Relaxed structures: Mg3CdTe4

In Mg3CdTe4, every Mg atom was replaced by Be or Hg. Each began in the structure of Mg3CdTe4, and the atoms and the lattice relaxed within its symmetry.

Mg3CdTe4 (P-43m), relaxed in AM05 (Quantum ESPRESSO):
{"group": "P-43m", "cell": {"a": 6.479}, "sites": [["Cd", "1a", 0, 0, 0], ["Mg", "3c", 0, 0.5, 0.5], ["Te", "4e", 0.2516, 0.2516, 0.2516]]}

Be3CdTe4 (P-43m), relaxed in r2SCAN (our DFT code):
{"group": "P-43m", "cell": {"a": 5.896}, "sites": [["Be", "3c", 0, 0.5, 0.5], ["Cd", "1a", 0, 0, 0], ["Te", "4e", 0.2683, 0.2683, 0.2683]]}

Be3CdTe4 (P-43m), relaxed in AM05 (Quantum ESPRESSO):
{"group": "P-43m", "cell": {"a": 5.847}, "sites": [["Be", "3c", 0, 0.5, 0.5], ["Cd", "1a", 0, 0, 0], ["Te", "4e", 0.2687, 0.2687, 0.2687]]}

Hg3CdTe4 (P-43m), relaxed in r2SCAN (our DFT code):
{"group": "P-43m", "cell": {"a": 6.571}, "sites": [["Cd", "1a", 0, 0, 0], ["Hg", "3c", 0, 0.5, 0.5], ["Te", "4e", 0.2496, 0.2496, 0.2496]]}

Hg3CdTe4 (P-43m), relaxed in AM05 (Quantum ESPRESSO):
{"group": "P-43m", "cell": {"a": 6.531}, "sites": [["Cd", "1a", 0, 0, 0], ["Hg", "3c", 0, 0.5, 0.5], ["Te", "4e", 0.2496, 0.2496, 0.2496]]}
